Relaxed structures: Hf4ZnGaN2

In Hf4ZnGaN2, every Zn atom was replaced by Mg, Ni or Cd. Each began in the structure of Hf4ZnGaN2, and the atoms and the lattice relaxed within its symmetry.

Hf4ZnGaN2 (P-6m2), relaxed in optB88-vdW (VASP):
{"group": "P-6m2", "cell": {"a": 3.224, "c": 13.814}, "sites": [["Ga", "1d", "1/3", "2/3", 0.5], ["Hf", "2g", 0, 0, 0.3407], ["Hf", "2h", "1/3", "2/3", 0.1596], ["N", "2i", "2/3", "1/3", 0.2493], ["Zn", "1a", 0, 0, 0]]}

Hf4ZnGaN2 (P-6m2), relaxed in mBEEF (VASP):
{"group": "P-6m2", "cell": {"a": 3.188, "c": 13.748}, "sites": [["Ga", "1d", "1/3", "2/3", 0.5], ["Hf", "2g", 0, 0, 0.3404], ["Hf", "2h", "1/3", "2/3", 0.1609], ["N", "2i", "2/3", "1/3", 0.2496], ["Zn", "1a", 0, 0, 0]]}

Hf4MgGaN2 (P-6m2), relaxed in PBEsol (Quantum ESPRESSO):
{"group": "P-6m2", "cell": {"a": 3.195, "c": 14.487}, "sites": [["Ga", "1d", "1/3", "2/3", 0.5], ["Hf", "2g", 0, 0, 0.3485], ["Hf", "2h", "1/3", "2/3", 0.1774], ["Mg", "1a", 0, 0, 0], ["N", "2i", "2/3", "1/3", 0.2627]]}

Hf4MgGaN2 (P-6m2), relaxed in optB88-vdW (VASP):
{"group": "P-6m2", "cell": {"a": 3.222, "c": 14.535}, "sites": [["Ga", "1d", "1/3", "2/3", 0.5], ["Hf", "2g", 0, 0, 0.3486], ["Hf", "2h", "1/3", "2/3", 0.176], ["Mg", "1a", 0, 0, 0], ["N", "2i", "2/3", "1/3", 0.2623]]}

Hf4MgGaN2 (P-6m2), relaxed in mBEEF (VASP):
{"group": "P-6m2", "cell": {"a": 3.187, "c": 14.478}, "sites": [["Ga", "1d", "1/3", "2/3", 0.5], ["Hf", "2g", 0, 0, 0.3482], ["Hf", "2h", "1/3", "2/3", 0.1774], ["Mg", "1a", 0, 0, 0], ["N", "2i", "2/3", "1/3", 0.2624]]}

Hf4NiGaN2 (P-6m2), relaxed in optB88-vdW (VASP):
{"group": "P-6m2", "cell": {"a": 3.209, "c": 13.397}, "sites": [["Ga", "1d", "1/3", "2/3", 0.5], ["Hf", "2g", 0, 0, 0.3362], ["Hf", "2h", "1/3", "2/3", 0.1434], ["N", "2i", "2/3", "1/3", 0.2416], ["Ni", "1a", 0, 0, 0]]}

Hf4NiGaN2 (P-6m2), relaxed in mBEEF (VASP):
{"group": "P-6m2", "cell": {"a": 3.169, "c": 13.343}, "sites": [["Ga", "1d", "1/3", "2/3", 0.5], ["Hf", "2g", 0, 0, 0.3355], ["Hf", "2h", "1/3", "2/3", 0.1444], ["N", "2i", "2/3", "1/3", 0.2414], ["Ni", "1a", 0, 0, 0]]}

Hf4CdGaN2 (P-6m2), relaxed in PBEsol (Quantum ESPRESSO):
{"group": "P-6m2", "cell": {"a": 3.2, "c": 14.194}, "sites": [["Cd", "1a", 0, 0, 0], ["Ga", "1d", "1/3", "2/3", 0.5], ["Hf", "2g", 0, 0, 0.3455], ["Hf", "2h", "1/3", "2/3", 0.1718], ["N", "2i", "2/3", "1/3", 0.2574]]}

Hf4CdGaN2 (P-6m2), relaxed in optB88-vdW (VASP):
{"group": "P-6m2", "cell": {"a": 3.23, "c": 14.291}, "sites": [["Cd", "1a", 0, 0, 0], ["Ga", "1d", "1/3", "2/3", 0.5], ["Hf", "2g", 0, 0, 0.3462], ["Hf", "2h", "1/3", "2/3", 0.1719], ["N", "2i", "2/3", "1/3", 0.2577]]}

Hf4CdGaN2 (P-6m2), relaxed in mBEEF (VASP):
{"group": "P-6m2", "cell": {"a": 3.194, "c": 14.223}, "sites": [["Cd", "1a", 0, 0, 0], ["Ga", "1d", "1/3", "2/3", 0.5], ["Hf", "2g", 0, 0, 0.3458], ["Hf", "2h", "1/3", "2/3", 0.1731], ["N", "2i", "2/3", "1/3", 0.2578]]}

Hf4NiGaN2 (P-6m2), held on the lattice of Hf4ZnGaN2, relaxed in r2SCAN (VASP):
{"group": "P-6m2", "cell": {"a": 3.208, "c": 13.78}, "sites": [["Ga", "1d", "1/3", "2/3", 0.5], ["Hf", "2g", 0, 0, 0.3348], ["Hf", "2h", "1/3", "2/3", 0.146], ["N", "2i", "2/3", "1/3", 0.2413], ["Ni", "1a", 0, 0, 0]]}

Hf4NiGaN2 (P-6m2), held on the lattice of Hf4ZnGaN2, relaxed in PBEsol (Quantum ESPRESSO):
{"group": "P-6m2", "cell": {"a": 3.194, "c": 13.733}, "sites": [["Ga", "1d", "1/3", "2/3", 0.5], ["Hf", "2g", 0, 0, 0.3341], ["Hf", "2h", "1/3", "2/3", 0.1461], ["N", "2i", "2/3", "1/3", 0.2412], ["Ni", "1a", 0, 0, 0]]}

Hf4NiGaN2 (P-6m2), held on the lattice of Hf4ZnGaN2, relaxed in optB88-vdW (VASP):
{"group": "P-6m2", "cell": {"a": 3.224, "c": 13.814}, "sites": [["Ga", "1d", "1/3", "2/3", 0.5], ["Hf", "2g", 0, 0, 0.3345], ["Hf", "2h", "1/3", "2/3", 0.1452], ["N", "2i", "2/3", "1/3", 0.2411], ["Ni", "1a", 0, 0, 0]]}
